Relaxed structures: ZrC

In ZrC, every C atom was replaced by P or Ge. Each began in the structure of ZrC, and the atoms and the lattice relaxed within its symmetry.

ZrC (Fm-3m), relaxed in MS-B86bl (VASP):
{"group": "Fm-3m", "cell": {"a": 4.711}, "sites": [["C", "4b", 0, 0, 0.5], ["Zr", "4a", 0, 0, 0]]}

ZrP (Fm-3m), relaxed in LDA (VASP):
{"group": "Fm-3m", "cell": {"a": 5.21}, "sites": [["P", "4b", 0, 0, 0.5], ["Zr", "4a", 0, 0, 0]]}

ZrP (Fm-3m), relaxed in rSCAN (VASP):
{"group": "Fm-3m", "cell": {"a": 5.282}, "sites": [["P", "4b", 0, 0, 0.5], ["Zr", "4a", 0, 0, 0]]}

ZrGe (Fm-3m), relaxed in LDA (VASP):
{"group": "Fm-3m", "cell": {"a": 5.375}, "sites": [["Ge", "4b", 0, 0, 0.5], ["Zr", "4a", 0, 0, 0]]}

ZrGe (Fm-3m), relaxed in MS-B86bl (VASP):
{"group": "Fm-3m", "cell": {"a": 5.457}, "sites": [["Ge", "4b", 0, 0, 0.5], ["Zr", "4a", 0, 0, 0]]}

ZrGe (Fm-3m), relaxed in rSCAN (VASP):
{"group": "Fm-3m", "cell": {"a": 5.466}, "sites": [["Ge", "4b", 0, 0, 0.5], ["Zr", "4a", 0, 0, 0]]}
